Computed properties of HfPtO4 (Cmmm)

This crystal was modelled from SnPtO4 (P2/m) by replacing Sn by Hf.

Method
We optimised the atoms and lattice with plane-wave PBEsol in VASP, keeping the symmetry. We then ran G0W0@r2SCAN (VASP) on the result. For comparison we relaxed it with the machine-learned potential SevenNet-l3i5 and MS-B86bl (VASP).

Computing times, on virtual CPUs of a shared Intel Xeon server
Method | k-points | One run
PBEsol (VASP) | 8×11×7 | 1.8 min on 1 CPU
MS-B86bl (VASP) | 8×11×7 | 4.2 min on 1 CPU
HSE06 (VASP) | 8×12×8 | 23 min on 16 CPUs
DD-RSH-CAM (VASP) | 4×6×4 | 4 min on 16 CPUs
G0W0@r2SCAN (VASP) | 4×6×4 | 21 min on 16 CPUs
QSGW (VASP) | 2×3×2 | 8.2 min on 8 CPUs
RPA@r2SCAN (VASP) | n/a | 30 min on 16 CPUs
SevenNet-l3i5 | n/a | under 1 s on 1 CPU
One run is the wall time to compute the 6-atom cell from scratch, at fixed geometry with those k-points, plus any analysis of its bands, orbitals and charges, which differs between methods. HSE06 (VASP) takes its exact exchange from every second k-point along each axis. One run of DD-RSH-CAM (VASP) leaves out the run for its permittivity. The RPA's time for a cell covers about twenty starts of its program, on the primitive cell and several k-meshes, which count as one run.

The G0W0@r2SCAN gap is rough, as its basis and k-mesh aren't fully converged. Spin-orbit coupling is left out of the properties listed below, though the crystal holds Pt. MS-B86bl is a meta-GGA “made simple”, meant for molecules on metals. MS-B86bl typically makes a semiconductor's gap 0.8 eV too narrow.

Properties
Band gap (eV): PBEsol gives 0.46, G0W0@r2SCAN gives 2.18, MS-B86bl gives 0.73
Formation energy (eV/atom): PBEsol gives −2.082, SevenNet-l3i5 gives −1.967, MS-B86bl gives −1.844
Volume per atom (Å³): PBEsol gives 11.61, SevenNet-l3i5 gives 12.07, MS-B86bl gives 11.85
Bulk modulus (GPa): PBEsol gives 246, SevenNet-l3i5 gives 229
Harmonic-mean electron mass (m_e): MS-B86bl gives 0.383
Shear modulus (GPa): PBEsol gives 86, SevenNet-l3i5 gives 85

In PBEsol the gap is nearly direct; the valence edge is mainly O p and Pt d; the conduction edge is mainly Pt d and Hf d. QSGW tends to overestimate gaps. The self-consistent QSGW in the program VASP gives a band gap of 2.94 eV. The hybrid DD-RSH-CAM in the program VASP disagrees on the band gap, giving 2.94 eV.

Stability
At 0 K, SevenNet-l3i5 finds no imaginary vibration in a supercell of 48 atoms. The RPA's numerical error is about 5 meV per atom in a crystal with a clear gap and 15 in one without, or at times three times that, so it doesn't resolve smaller differences. In RPA@r2SCAN (VASP), at the PBEsol geometry and so with some strain energy, this crystal's formation energy from the elements is −2.102 eV/atom.

Structure
Orthorhombic, Cmmm (No. 65), with a = 6.572 Å, b = 6.637 Å, c = 3.194 Å
O 4g (0.303, 0, 0), 4j (0, 0.186, 1/2)
Hf 2c (0, 1/2, 1/2)
Pt 2a (0, 0, 0)

Hf has 6 O at 2.06 to 2.08 Å; Pt has 6 O at 1.99 to 2.02 Å.